Relaxed structures: ScAg5

In ScAg5, one Ag atom in 20 (next to 9 Ag and 1 Sc) was replaced by Li or Zn. All runs used one cell of 24 atoms, in which the atoms and the lattice relaxed.

Li substituting for Ag (next to 9 Ag and 1 Sc) in ScAg5 (P4/mmm), 1 in 20, relaxed in r2SCAN:
{"group": "I4mm", "cell": {"a": 6.869, "c": 18.339}, "sites": [["Ag", "2a", 0, 0, 0.3297], ["Ag", "2a", 0, 0, 0.6672], ["Ag", "2a", 0, 0, 0.8313], ["Ag", "4b", 0, 0.5, 0.1687], ["Ag", "4b", 0, 0.5, 0.3309], ["Ag", "8c", 0.2432, 0.2432, 0.0882], ["Ag", "8c", 0.2472, 0.2472, 0.4124], ["Ag", "8c", 0.2485, 0.2485, 0.2493], ["Li", "2a", 0, 0, 0.1729], ["Sc", "2a", 0, 0, 0.5022], ["Sc", "2a", 0, 0, 0.9965], ["Sc", "4b", 0, 0.5, 0.0009]]}

Li substituting for Ag (next to 9 Ag and 1 Sc) in ScAg5 (P4/mmm), 1 in 20, relaxed in PBEsol:
{"group": "I4mm", "cell": {"a": 6.813, "c": 18.001}, "sites": [["Ag", "2a", 0, 0, 0.33], ["Ag", "2a", 0, 0, 0.6671], ["Ag", "2a", 0, 0, 0.8315], ["Ag", "4b", 0, 0.5, 0.1685], ["Ag", "4b", 0, 0.5, 0.331], ["Ag", "8c", 0.243, 0.243, 0.0878], ["Ag", "8c", 0.247, 0.247, 0.4126], ["Ag", "8c", 0.2488, 0.2488, 0.2493], ["Li", "2a", 0, 0, 0.1736], ["Sc", "2a", 0, 0, 0.5025], ["Sc", "2a", 0, 0, 0.996], ["Sc", "4b", 0, 0.5, 0.0007]]}

Zn substituting for Ag (next to 9 Ag and 1 Sc) in ScAg5 (P4/mmm), 1 in 20, relaxed in r2SCAN:
{"group": "I4mm", "cell": {"a": 6.86, "c": 18.346}, "sites": [["Ag", "2a", 0, 0, 0.3312], ["Ag", "2a", 0, 0, 0.6678], ["Ag", "2a", 0, 0, 0.8297], ["Ag", "4b", 0, 0.5, 0.1688], ["Ag", "4b", 0, 0.5, 0.3314], ["Ag", "8c", 0.2429, 0.2429, 0.0883], ["Ag", "8c", 0.2456, 0.2456, 0.2489], ["Ag", "8c", 0.2488, 0.2488, 0.4129], ["Sc", "2a", 0, 0, 0.5027], ["Sc", "2a", 0, 0, 0.9979], ["Sc", "4b", 0, 0.5, 0], ["Zn", "2a", 0, 0, 0.1699]]}

Zn substituting for Ag (next to 9 Ag and 1 Sc) in ScAg5 (P4/mmm), 1 in 20, relaxed in PBEsol:
{"group": "I4mm", "cell": {"a": 6.804, "c": 18.033}, "sites": [["Ag", "2a", 0, 0, 0.3307], ["Ag", "2a", 0, 0, 0.6673], ["Ag", "2a", 0, 0, 0.8304], ["Ag", "4b", 0, 0.5, 0.1686], ["Ag", "4b", 0, 0.5, 0.3314], ["Ag", "8c", 0.2423, 0.2423, 0.088], ["Ag", "8c", 0.247, 0.247, 0.2491], ["Ag", "8c", 0.2479, 0.2479, 0.4131], ["Sc", "2a", 0, 0, 0.5031], ["Sc", "2a", 0, 0, 0.997], ["Sc", "4b", 0, 0.5, 0.5], ["Zn", "2a", 0, 0, 0.1711]]}
